Relaxed structures: Y2ZnIn

Films of Y2ZnIn with (110) faces were cut to different thicknesses. Each has the bulk's composition, and bare surfaces. The in-plane lattice was held at the bulk's, and all atoms relaxed.

Y2ZnIn (P4/mmm), relaxed in r2SCAN+SOC:
{"group": "P4/mmm", "cell": {"a": 3.636, "c": 7.408}, "sites": [["In", "1d", 0.5, 0.5, 0.5], ["Y", "2g", 0, 0, 0.2321], ["Zn", "1c", 0.5, 0.5, 0]]}

The (110) surface of Y2ZnIn (P4/mmm), 5.1 Å film, relaxed in r2SCAN:
8
Lattice="7.4101 0 0 0 5.1425 0 0 0 15.5332" pbc="T T F"
Y 1.756 2.571 6.357
Y 5.654 2.571 6.357
In 3.705 0 6.596
Zn 0 0 6.733
Zn 0 2.571 8.8
In 3.705 2.571 8.937
Y 1.756 0 9.176
Y 5.654 0 9.176

The (110) surface of Y2ZnIn (P4/mmm), 5.1 Å film, relaxed in PBEsol:
8
Lattice="7.3428 0 0 0 5.0722 0 0 0 15.5332" pbc="T T F"
Y 1.735 2.536 6.371
Y 5.608 2.536 6.371
In 3.671 0 6.624
Zn 0 0 6.764
Zn 0 2.536 8.769
In 3.671 2.536 8.909
Y 1.735 0 9.162
Y 5.608 0 9.162

The (110) surface of Y2ZnIn (P4/mmm), 5.1 Å film, relaxed in r2SCAN+SOC:
8
Lattice="7.4079 0 0 0 5.1421 0 0 0 15.5332" pbc="T T F"
Y 1.758 2.571 6.359
Y 5.65 2.571 6.359
In 3.704 0 6.59
Zn 0 0 6.731
Zn 0 2.571 8.803
In 3.704 2.571 8.943
Y 1.758 0 9.174
Y 5.65 0 9.174

The (110) surface of Y2ZnIn (P4/mmm), 7.6 Å film, relaxed in r2SCAN:
12
Lattice="7.4101 0 0 0 5.1425 0 0 0 18.0664" pbc="T T F"
In 3.705 0 6.412
Y 1.764 2.571 6.485
Y 5.646 2.571 6.485
Zn 0 0 6.559
Y 1.733 0 9.033
Y 5.677 0 9.033
Zn 0 2.571 9.033
In 3.705 2.571 9.033
Zn 0 0 11.507
Y 1.764 2.571 11.581
Y 5.646 2.571 11.581
In 3.705 0 11.655

The (110) surface of Y2ZnIn (P4/mmm), 7.6 Å film, relaxed in PBEsol:
12
Lattice="7.3428 0 0 0 5.0722 0 0 0 18.0664" pbc="T T F"
In 3.671 0 6.456
Y 1.744 2.536 6.528
Y 5.599 2.536 6.528
Zn 0 0 6.6
Y 1.715 0 9.033
Y 5.628 0 9.033
Zn 0 2.536 9.033
In 3.671 2.536 9.033
Zn 0 0 11.466
Y 1.744 2.536 11.539
Y 5.599 2.536 11.539
In 3.671 0 11.611

The (110) surface of Y2ZnIn (P4/mmm), 7.6 Å film, relaxed in r2SCAN+SOC:
12
Lattice="7.4079 0 0 0 5.1421 0 0 0 18.0664" pbc="T T F"
In 3.704 0 6.413
Y 1.764 2.571 6.484
Y 5.644 2.571 6.484
Zn 0 0 6.558
Y 1.733 0 9.033
Y 5.675 0 9.033
Zn 0 2.571 9.033
In 3.704 2.571 9.033
Zn 0 0 11.508
Y 1.764 2.571 11.583
Y 5.644 2.571 11.583
In 3.704 0 11.653

The (110) surface of Y2ZnIn (P4/mmm), 10.1 Å film, relaxed in r2SCAN:
16
Lattice="7.4101 0 0 0 5.1425 0 0 0 20.5996" pbc="T T F"
In 3.705 0 6.421
Y 1.764 2.571 6.395
Y 5.646 2.571 6.395
Zn 0 0 6.543
Zn 0 2.571 8.954
In 3.705 2.571 8.984
Y 1.721 0 9.075
Y 5.689 0 9.075
Y 1.721 2.571 11.525
Y 5.689 2.571 11.525
Zn 0 0 11.646
In 3.705 0 11.615
Zn 0 2.571 14.057
Y 1.764 0 14.205
Y 5.646 0 14.205
In 3.705 2.571 14.179

The (110) surface of Y2ZnIn (P4/mmm), 10.1 Å film, relaxed in PBEsol:
16
Lattice="7.3428 0 0 0 5.0722 0 0 0 20.5996" pbc="T T F"
In 3.671 0 6.493
Y 1.74 2.536 6.45
Y 5.603 2.536 6.45
Zn 0 0 6.61
Zn 0 2.536 8.966
In 3.671 2.536 8.995
Y 1.703 0 9.099
Y 5.64 0 9.099
Y 1.703 2.536 11.501
Y 5.64 2.536 11.501
Zn 0 0 11.634
In 3.671 0 11.605
Zn 0 2.536 13.99
Y 1.74 0 14.15
Y 5.603 0 14.15
In 3.671 2.536 14.106

The (110) surface of Y2ZnIn (P4/mmm), 10.1 Å film, relaxed in r2SCAN+SOC:
16
Lattice="7.4079 0 0 0 5.1421 0 0 0 20.5996" pbc="T T F"
In 3.704 0 6.421
Y 1.765 2.571 6.396
Y 5.643 2.571 6.396
Zn 0 0 6.544
Zn 0 2.571 8.953
In 3.704 2.571 8.984
Y 1.721 0 9.074
Y 5.687 0 9.074
Y 1.721 2.571 11.526
Y 5.687 2.571 11.526
Zn 0 0 11.647
In 3.704 0 11.615
Zn 0 2.571 14.055
Y 1.765 0 14.203
Y 5.643 0 14.203
In 3.704 2.571 14.179

The (110) surface of Y2ZnIn (P4/mmm), 12.7 Å film, relaxed in r2SCAN:
20
Lattice="7.4101 0 0 0 5.1425 0 0 0 23.1329" pbc="T T F"
In 3.705 0 6.391
Y 1.764 2.571 6.413
Y 5.646 2.571 6.413
Zn 0 0 6.52
Y 1.724 0 9.018
Y 5.686 0 9.018
Zn 0 2.571 8.977
In 3.705 2.571 8.993
Zn 0 0 11.566
In 3.705 0 11.566
Y 1.724 2.571 11.566
Y 5.686 2.571 11.566
Y 1.724 0 14.115
Y 5.686 0 14.115
In 3.705 2.571 14.14
Zn 0 2.571 14.155
Zn 0 0 16.613
In 3.705 0 16.742
Y 1.764 2.571 16.72
Y 5.646 2.571 16.72

The (110) surface of Y2ZnIn (P4/mmm), 12.7 Å film, relaxed in PBEsol:
20
Lattice="7.3428 0 0 0 5.0722 0 0 0 23.1329" pbc="T T F"
In 3.671 0 6.487
Y 1.737 2.536 6.489
Y 5.606 2.536 6.489
Zn 0 0 6.595
Zn 0 2.536 9.013
In 3.671 2.536 9.026
Y 1.703 0 9.059
Y 5.64 0 9.059
Zn 0 0 11.566
In 3.671 0 11.566
Y 1.705 2.536 11.566
Y 5.637 2.536 11.566
Y 1.703 0 14.073
Y 5.64 0 14.073
Zn 0 2.536 14.12
In 3.671 2.536 14.107
Zn 0 0 16.538
In 3.671 0 16.646
Y 1.737 2.536 16.644
Y 5.606 2.536 16.644

The (110) surface of Y2ZnIn (P4/mmm), 12.7 Å film, relaxed in r2SCAN+SOC:
20
Lattice="7.4079 0 0 0 5.1421 0 0 0 23.1329" pbc="T T F"
In 3.704 0 6.391
Y 1.764 2.571 6.411
Y 5.643 2.571 6.411
Zn 0 0 6.519
Y 1.725 0 9.019
Y 5.683 0 9.019
Zn 0 2.571 8.975
In 3.704 2.571 8.993
Zn 0 0 11.566
In 3.704 0 11.566
Y 1.724 2.571 11.566
Y 5.684 2.571 11.566
Y 1.725 0 14.114
Y 5.683 0 14.114
In 3.704 2.571 14.14
Zn 0 2.571 14.157
Zn 0 0 16.613
In 3.704 0 16.742
Y 1.764 2.571 16.722
Y 5.643 2.571 16.722
